Relaxed structures: In3PSb2

In In3PSb2, every In atom was replaced by Al or Ga. Each began in the structure of In3PSb2, and the atoms and the lattice relaxed within its symmetry.

Al3PSb2 (I4/mmm), unstable to distortion according to a learned potential, relaxed in PBE (VASP):
{"group": "I4/mmm", "cell": {"a": 3.895, "c": 17.036}, "sites": [["Al", "2b", 0, 0, 0.5], ["Al", "4e", 0, 0, 0.1424], ["P", "2a", 0, 0, 0], ["Sb", "4e", 0, 0, 0.329]]}

Ga3PSb2 (I4/mmm), relaxed in PBE (VASP):
{"group": "I4/mmm", "cell": {"a": 3.839, "c": 18.235}, "sites": [["Ga", "2b", 0, 0, 0.5], ["Ga", "4e", 0, 0, 0.1338], ["P", "2a", 0, 0, 0], ["Sb", "4e", 0, 0, 0.3234]]}

Ga3PSb2 (I4/mmm), held on the lattice of In3PSb2, relaxed in PBE (VASP):
{"group": "I4/mmm", "cell": {"a": 4.214, "c": 17.97}, "sites": [["Ga", "2b", 0, 0, 0.5], ["Ga", "4e", 0, 0, 0.1354], ["P", "2a", 0, 0, 0], ["Sb", "4e", 0, 0, 0.3454]]}
